TaPt2Si3 (Pmc21)

TaPt2Si3 was built from VPt2Si3 (Pmc21; itself made from MoPt2Si3 by substitution) by replacing V by Ta.

The geometry is from r2SCAN (VASP, 500 eV cutoff) under symmetry constraints. Values from LDA (VASP) and the machine-learned potential PET-OMat-S follow a separate relaxation.

Computing times, on virtual CPUs of a shared server
Method | k-points | One run
r2SCAN (VASP) | 9×4×6 | not given
r2SCAN (GPAW) | 9×4×6 | 6.7 min on 8 CPUs
LDA (VASP) | 9×4×6 | not given
PET-OMat-S | n/a | under 1 s on 1 CPU
One run is the wall time to compute the 12-atom cell from scratch, at fixed geometry with those k-points, plus any analysis of its bands, orbitals and charges, which differs between methods.

The density of states is a broadened average over interpolated bands, and can be 20% or more from the value at the Fermi level itself.

data_TaPt2Si3
_symmetry_space_group_name_H-M 'Pmc21'
_symmetry_Int_Tables_number 26
_cell_length_a 3.564
_cell_length_b 9.337
_cell_length_c 5.508
_cell_angle_alpha 90
_cell_angle_beta 90
_cell_angle_gamma 90
loop_
_atom_site_label
_atom_site_fract_x
_atom_site_fract_y
_atom_site_fract_z
Si1 0.5 0.5698 0.3337
Si2 0.5 0.2176 0.3147
Si3 0 0.1233 0.6532
Ta1 0 0.3965 0.4968
Pt1 0 0.7182 0.4999
Pt2 0.5 0.0307 0.0004

Method | Formation energy (eV/atom) | Volume per atom (Å³) | Bulk modulus (GPa) | Density of states within 0.4 eV of E_F (states/eV per atom)
r2SCAN | −0.628 | 15.27 | n/a | 0.27
LDA | −0.681 | 14.90 | n/a | 0.28
PET-OMat-S | −0.586 | 15.55 | 171 | n/a

It has no band gap in r2SCAN, and the states at the Fermi level are mainly Ta d and Pt d.

At 0 K, PET-OMat-S finds no imaginary vibration in a supercell of 48 atoms.